Relaxed structures: Ga5PAs4

One point defect at a time was put into Ga5PAs4: As vacancy (site 1 of 4); As vacancy (site 4 of 4). The perfect cell has 30 atoms. Its lattice was held, and the atoms relaxed.

Ga5PAs4 (Cm), relaxed in PBEsol (VASP):
{"group": "Cm", "cell": {"a": 13.165, "b": 3.975, "c": 9.722, "beta": 119.55}, "sites": [["As", "2a", 0.1013, 0.5, 0.6544], ["As", "2a", 0.2983, 0.5, 0.4456], ["As", "2a", 0.4015, 0, 0.8516], ["As", "2a", 0.4985, 0.5, 0.248], ["Ga", "2a", 0.0058, 0, 0.0009], ["Ga", "2a", 0.0988, 0.5, 0.4011], ["Ga", "2a", 0.2013, 0, 0.8081], ["Ga", "2a", 0.2952, 0.5, 0.1914], ["Ga", "2a", 0.3988, 0, 0.5983], ["P", "2a", 0.2006, 0, 0.0506]]}

Ga5PAs4 (Cm), relaxed in PBEsol+D3(BJ) (GPAW):
{"group": "Cm", "cell": {"a": 13.122, "b": 3.962, "c": 9.69, "beta": 119.56}, "sites": [["As", "2a", 0.1012, 0.5, 0.6542], ["As", "2a", 0.2984, 0.5, 0.4457], ["As", "2a", 0.4014, 0, 0.8514], ["As", "2a", 0.4985, 0.5, 0.2482], ["Ga", "2a", 0.0053, 0, 0.0009], ["Ga", "2a", 0.0988, 0.5, 0.4011], ["Ga", "2a", 0.2013, 0, 0.8074], ["Ga", "2a", 0.2956, 0.5, 0.1921], ["Ga", "2a", 0.3988, 0, 0.5983], ["P", "2a", 0.2007, 0, 0.0507]]}

A neutral As vacancy (site 1 of 4) in Ga5PAs4 (Cm), 30-atom cell, spin-polarized, relaxed in r2SCAN (VASP):
29
Lattice="6.5921 -5.967 -0.0021 6.5921 5.967 -0.0021 -4.7969 0 8.4736" pbc="T T T"
Ga 6.555 -1.989 0.024
As 7.226 -3.999 1.269
As 7.226 0.021 1.269
As 7.165 3.978 1.258
Ga 9.667 0.036 1.642
Ga 3.075 1.953 1.644
Ga 3.033 -1.989 1.673
As 3.52 3.978 2.936
As 3.755 -3.934 2.98
As 3.755 -0.044 2.98
Ga 5.94 3.978 3.392
Ga 6.24 -3.827 3.545
Ga 6.24 -0.151 3.545
As 0.034 -0.02 4.684
As 6.626 2.009 4.682
Ga 1.764 3.978 4.762
Ga 2.456 -4.009 5.07
Ga 2.456 0.031 5.07
As 9.489 -0.128 6.249
As 3.007 -1.989 6.349
As 2.896 2.117 6.251
Ga -1.247 -0.074 6.774
Ga 5.345 2.063 6.772
Ga 5.251 -1.989 7.193
P 6.002 0.068 8.014
P -0.59 1.921 8.016
P -0.605 -1.989 8.06
Ga 8.357 0 8.418
Ga 1.765 1.989 8.42

A neutral As vacancy (site 1 of 4) in Ga5PAs4 (Cm), 30-atom cell, spin-polarized, relaxed in PBEsol (VASP):
29
Lattice="6.5823 -5.962 -0.003 6.5823 5.962 -0.003 -4.791 0 8.4594" pbc="T T T"
Ga 6.553 -1.987 0.025
As 7.217 -3.996 1.276
As 7.217 0.021 1.276
As 7.145 3.975 1.254
Ga 9.66 0.036 1.634
Ga 3.078 1.952 1.637
Ga 3.022 -1.987 1.667
As 3.505 3.975 2.941
As 3.76 -3.927 2.974
As 3.76 -0.048 2.974
Ga 5.928 3.975 3.391
Ga 6.237 -3.786 3.557
Ga 6.237 -0.188 3.557
As 0.031 -0.008 4.671
As 6.614 1.996 4.668
Ga 1.734 3.975 4.755
Ga 2.452 -4.011 5.058
Ga 2.452 0.036 5.058
As 9.47 -0.142 6.231
As 2.887 2.129 6.234
As 3 -1.987 6.331
Ga -1.245 -0.079 6.762
Ga 5.337 2.067 6.759
Ga 5.258 -1.987 7.154
P -0.602 -1.987 8.047
P 5.991 0.073 7.993
P -0.592 1.914 7.996
Ga 8.338 0.004 8.4
Ga 1.756 1.983 8.403

A neutral As vacancy (site 1 of 4) in Ga5PAs4 (Cm), 30-atom cell, spin-polarized, relaxed in PBEsol+D3(BJ) (GPAW):
29
Lattice="6.5609 -5.9431 -0.0033 6.5609 5.9431 -0.0033 -4.7758 0 8.4317" pbc="T T T"
Ga 6.552 -1.981 0.033
As 7.199 -3.986 1.288
As 7.199 0.024 1.288
As 7.113 3.962 1.251
Ga 9.637 0.036 1.635
Ga 3.076 1.946 1.638
Ga 3.004 -1.981 1.672
As 3.765 -3.912 2.968
As 3.765 -0.05 2.968
As 3.47 3.962 2.956
Ga 5.892 3.962 3.38
Ga 6.227 -3.751 3.57
Ga 6.227 -0.211 3.57
As 0.03 -0.006 4.65
As 6.591 1.987 4.647
Ga 8.219 -1.981 4.729
Ga 2.447 -4.004 5.038
Ga 2.447 0.042 5.038
As 2.868 2.144 6.199
As 2.868 5.78 6.199
As 2.993 -1.981 6.304
Ga -1.251 -0.089 6.729
Ga 5.31 2.07 6.726
Ga 5.266 -1.981 7.082
P -0.592 -1.981 8.026
P 5.971 0.081 7.955
P -0.59 1.901 7.958
Ga 8.32 0.011 8.369
Ga 1.759 1.97 8.372

A neutral As vacancy (site 4 of 4) in Ga5PAs4 (Cm), 30-atom cell, relaxed in r2SCAN (VASP):
29
Lattice="6.5921 -5.967 -0.0021 6.5921 5.967 -0.0021 -4.7969 0 8.4736" pbc="T T T"
Ga 6.55 -1.988 0.021
Ga 13.142 -0.001 0.019
As 7.149 0.105 1.133
As 7.149 3.873 1.133
As 7.203 -3.978 1.276
Ga 3.08 1.989 1.629
Ga 2.946 -1.956 1.689
Ga 9.538 -0.033 1.687
As 3.581 -3.978 2.926
As 3.533 0.04 3.051
As 3.533 3.938 3.051
Ga 5.969 0.004 3.324
Ga 5.969 3.974 3.324
Ga 5.99 -3.978 3.413
As 6.602 -1.978 4.672
As 0.01 -0.011 4.674
As 6.564 1.989 4.658
Ga 2.414 -3.978 5.071
Ga 2.386 0.207 5.344
Ga 2.386 3.771 5.344
As 2.969 -1.97 6.374
As 2.969 5.948 6.374
Ga 5.375 -2.006 6.8
Ga -1.217 0.017 6.802
Ga 5.76 1.989 6.945
Ga 1.871 1.989 7.886
P -0.562 1.989 7.981
P -0.627 -1.942 8.095
P 5.965 -0.047 8.093

A neutral As vacancy (site 4 of 4) in Ga5PAs4 (Cm), 30-atom cell, relaxed in PBEsol (VASP):
29
Lattice="6.5823 -5.962 -0.003 6.5823 5.962 -0.003 -4.791 0 8.4594" pbc="T T T"
Ga 6.535 -1.995 -0.001
Ga 13.117 0.008 -0.004
As 7.134 0.086 1.14
As 7.134 3.888 1.14
As 7.199 -3.975 1.265
Ga 3.089 1.987 1.617
Ga 2.944 -1.953 1.681
Ga 9.526 -0.035 1.678
As 3.567 -3.975 2.917
As 3.534 0.04 3.041
As 3.534 3.935 3.041
Ga 5.968 -0.006 3.331
Ga 5.968 3.98 3.331
Ga 5.975 -3.975 3.402
As 6.614 -1.99 4.672
As 0.031 0.002 4.675
As 6.548 1.987 4.654
Ga 2.407 -3.975 5.071
Ga 2.414 0.308 5.321
Ga 2.414 3.667 5.321
As 2.955 -1.922 6.337
As 2.955 5.897 6.337
Ga 5.359 -2.002 6.786
Ga -1.223 0.014 6.789
Ga 5.692 1.987 6.929
P -0.569 1.987 7.963
Ga 1.853 1.987 7.972
P -0.634 -1.938 8.078
P 5.948 -0.049 8.075

A neutral As vacancy (site 4 of 4) in Ga5PAs4 (Cm), 30-atom cell, relaxed in PBEsol+D3(BJ) (GPAW):
29
Lattice="6.5609 -5.9431 -0.0033 6.5609 5.9431 -0.0033 -4.7758 0 8.4317" pbc="T T T"
Ga 6.514 -1.99 0.009
Ga 13.075 0.009 0.006
As 7.1 0.118 1.106
As 7.1 3.845 1.106
As 7.196 -3.962 1.268
Ga 3.106 1.981 1.618
Ga 2.912 -1.935 1.692
Ga 9.473 -0.046 1.689
As 3.557 -3.962 2.905
As 3.514 0.042 3.063
As 3.514 3.92 3.063
Ga 5.95 0 3.302
Ga 5.95 3.962 3.302
Ga 5.964 -3.962 3.397
As 6.507 1.981 4.644
As 6.604 -1.974 4.652
As 0.043 -0.007 4.656
Ga 2.385 -3.962 5.044
Ga 2.41 0.304 5.349
Ga 2.41 3.658 5.349
As 2.942 -1.931 6.32
As 2.942 5.893 6.32
Ga 5.342 -1.999 6.757
Ga -1.219 0.018 6.76
Ga 5.615 1.981 6.908
Ga 1.914 1.981 7.811
P -0.525 1.981 7.93
P -0.644 -1.927 8.061
P 5.917 -0.054 8.058
